KLaF4 (P-6m2)

KLaF4 was derived from NaLaF4 (P-6m2; itself made from BaF2 by substitution) by replacing Na by K.

How was it computed?
The geometry is from PBEsol (Quantum ESPRESSO, 50 Ry cutoff) under symmetry constraints. Single-point runs followed with SCAN (VASP). Values from the machine-learned potential SevenNet-0+D3(BJ) and PBE (GPAW) follow a separate relaxation.

Computing times, on virtual CPUs of a shared server
Method | k-points | One run
PBEsol (Quantum ESPRESSO) | 7×7×5 | not given
PBE (GPAW) | 7×7×5 | 63 s on 2 CPUs
SCAN (VASP) | 7×7×5 | not given
HSE06@PBE (GPAW) | 4×4×3 | 60 s on 2 CPUs
G0W0@PBE (ABINIT) | 3×3×2 | not given
SevenNet-0+D3(BJ) | n/a | under 1 s on 1 CPU
One run is the wall time to compute the 6-atom cell from scratch, at fixed geometry with those k-points, plus any analysis of its bands, orbitals and charges, which differs between methods.

A machine-learned potential finds that this structure, once disturbed, distorts and gains at least 171 meV per atom.

Where are the atoms?
The crystal is hexagonal (P-6m2). Its primitive cell in POSCAR format:
KLaF4
1.0
4.1547 0 0
-2.0774 3.5981 0
0 0 5.4665
F K La
4 1 1
Direct
0.6667 0.3333 0.2185
0.6667 0.3333 0.7815
0.3333 0.6667 0
0 0 0.5
0.3333 0.6667 0.5
0 0 0

What does the calculation predict?
Property | PBEsol | SevenNet-0+D3(BJ) | SCAN | PBE
Band gap (eV) | 4.77 | n/a | 5.51 | 4.42
Formation energy (eV/atom) | −3.529 | −3.559 | n/a | −3.471
Volume per atom (Å³) | 13.62 | 13.91 | n/a | 14.34
Harmonic-mean hole mass (m_e) | 2.17 | n/a | 2.25 | n/a

In PBEsol the gap is nearly direct; the valence edge is mainly F p; the conduction edge is mainly La f.

What is known of its stability?
At 0 K, SevenNet-0+D3(BJ) finds it unstable against strain.